Relaxed structures: Zn5S2Se3

In Zn5S2Se3, one Se atom in 9 (site 2 of 3) was replaced by P or As. All runs used one cell of 30 atoms, in which the atoms and the lattice relaxed.

Zn5S2Se3 (Cm), relaxed in PBEsol (GPAW):
{"group": "Cm", "cell": {"a": 6.76, "b": 3.903, "c": 16.101, "beta": 98.07}, "sites": [["S", "2a", 0.1503, 0, 0.4509], ["S", "2a", 0.4493, 0.5, 0.8477], ["Se", "2a", 0.0502, 0.5, 0.6506], ["Se", "2a", 0.2514, 0.5, 0.2538], ["Se", "2a", 0.349, 0, 0.0474], ["Zn", "2a", 0.1013, 0.5, 0.8036], ["Zn", "2a", 0.1987, 0, 0.5962], ["Zn", "2a", 0.3022, 0.5, 0.4069], ["Zn", "2a", 0.4, 0, 0.1998], ["Zn", "2a", 0.4975, 0.5, 0.993]]}

P substituting for Se (site 2 of 3) in Zn5S2Se3 (Cm), 1 in 9, relaxed in PBEsol (GPAW):
30
Lattice="-0.001 -6.7242 -0.001 -5.8229 -3.3629 0.001 1.9446 -1.1227 -15.9644" pbc="T T T"
Zn -1.938 -7.837 -15.853
Zn -3.868 -4.491 -15.852
Zn -0.006 -4.491 -15.853
S -1.94 -7.846 -13.539
S -3.88 -4.484 -13.538
S 0.001 -4.484 -13.539
Zn -3.881 -8.967 -12.824
Zn -1.94 -5.605 -12.822
Zn 0.002 -2.243 -12.824
Se -3.881 -8.968 -10.391
Se -1.94 -5.605 -10.389
Se 0.002 -2.243 -10.391
Zn -3.88 -6.726 -9.501
Zn 0.003 -6.726 -9.502
Zn -1.939 -3.364 -9.501
S -3.88 -6.723 -7.197
S 0.005 -6.728 -7.198
S -1.941 -3.366 -7.197
Zn -1.939 -7.847 -6.493
Zn 0.003 -4.485 -6.493
Zn -3.879 -4.485 -6.382
P -3.882 -4.484 -4.08
Se -1.941 -7.846 -4.038
Se 0 -4.483 -4.038
Zn -3.881 -9.084 -3.222
Zn -2.041 -5.546 -3.221
Zn 0.102 -2.184 -3.222
Se -3.883 -8.959 -0.78
Se -1.936 -5.607 -0.78
Se -0.007 -2.245 -0.78

P substituting for Se (site 2 of 3) in Zn5S2Se3 (Cm), 1 in 9, relaxed in r2SCAN (VASP):
30
Lattice="-0.0023 -6.7674 -0.0013 -5.8596 -3.3857 0.0013 1.9576 -1.1302 -16.061" pbc="T T T"
Zn -1.944 -7.891 -15.951
Zn -3.889 -4.523 -15.952
Zn 0 -4.524 -15.951
S -1.942 -7.903 -13.622
S -3.894 -4.52 -13.623
S 0.012 -4.519 -13.622
Zn -3.892 -9.034 -12.898
Zn -1.938 -5.65 -12.897
Zn 0.016 -2.265 -12.898
Se -3.911 -9.023 -10.45
Se -1.957 -5.639 -10.45
Se -0.003 -2.255 -10.45
Zn -3.91 -6.766 -9.559
Zn -0.004 -6.766 -9.561
Zn -1.957 -3.383 -9.559
S -3.906 -6.766 -7.241
S -0.002 -6.768 -7.244
S -1.956 -3.387 -7.241
Zn -1.952 -7.899 -6.536
Zn 0.003 -4.513 -6.536
Zn -3.91 -4.511 -6.412
Se -1.961 -7.892 -4.063
P -3.916 -4.508 -4.103
Se -0.008 -4.509 -4.063
Zn -3.913 -9.141 -3.244
Zn -2.066 -5.576 -3.246
Zn 0.098 -2.194 -3.244
Se -3.906 -9.02 -0.781
Se -1.947 -5.644 -0.783
Se -0.003 -2.261 -0.781

As substituting for Se (site 2 of 3) in Zn5S2Se3 (Cm), 1 in 9, relaxed in PBEsol (GPAW):
30
Lattice="-0.0008 -6.7368 -0.001 -5.8339 -3.3691 0.001 1.9486 -1.1251 -16.0353" pbc="T T T"
Zn -1.941 -7.85 -15.903
Zn -3.874 -4.501 -15.905
Zn -0.007 -4.5 -15.903
S -1.944 -7.859 -13.59
S -3.886 -4.494 -13.592
S 0 -4.493 -13.59
Zn -3.888 -8.985 -12.88
Zn -1.944 -5.615 -12.874
Zn 0.003 -2.246 -12.88
Se -3.887 -8.989 -10.445
Se -1.947 -5.613 -10.441
Se 0.007 -2.245 -10.445
Zn -3.888 -6.746 -9.562
Zn -0.002 -6.736 -9.563
Zn -1.936 -3.366 -9.562
S -3.887 -6.747 -7.254
S -0.004 -6.735 -7.255
S -1.935 -3.366 -7.254
Zn -1.942 -7.862 -6.54
Zn -3.886 -4.494 -6.496
Zn 0.003 -4.493 -6.54
Se -1.945 -7.86 -4.069
As -3.889 -4.492 -4.112
Se 0 -4.492 -4.069
Zn -3.888 -9.036 -3.188
Zn -1.989 -5.589 -3.188
Zn 0.046 -2.221 -3.188
Se -3.89 -8.971 -0.755
Se -1.936 -5.62 -0.755
Se -0.011 -2.252 -0.755

As substituting for Se (site 2 of 3) in Zn5S2Se3 (Cm), 1 in 9, relaxed in r2SCAN (VASP):
30
Lattice="-0.0019 -6.7802 -0.0006 -5.8708 -3.3918 0.0006 1.9589 -1.131 -16.1297" pbc="T T T"
Zn -1.951 -7.903 -15.995
Zn -3.902 -4.528 -15.999
Zn -0.004 -4.531 -15.995
S -1.947 -7.915 -13.672
S -3.902 -4.529 -13.675
S 0.008 -4.528 -13.672
Zn -3.901 -9.05 -12.96
Zn 0.014 -2.268 -12.96
Zn -1.945 -5.658 -12.948
Se -3.913 -9.046 -10.51
Se -1.96 -5.65 -10.503
Se 0.004 -2.26 -10.51
Zn -3.915 -6.788 -9.625
Zn -0.002 -6.78 -9.628
Zn -1.952 -3.387 -9.625
S -3.914 -6.789 -7.3
S -0.008 -6.777 -7.303
S -1.95 -3.388 -7.3
Zn -1.956 -7.913 -6.581
Zn 0.002 -4.522 -6.581
Zn -3.915 -4.521 -6.518
Se -1.971 -7.905 -4.09
As -3.929 -4.513 -4.128
Se -0.013 -4.513 -4.09
Zn -3.928 -9.088 -3.2
Zn -2.019 -5.615 -3.207
Zn 0.034 -2.226 -3.2
Se -3.914 -9.032 -0.753
Se -1.949 -5.656 -0.759
Se -0.008 -2.267 -0.753
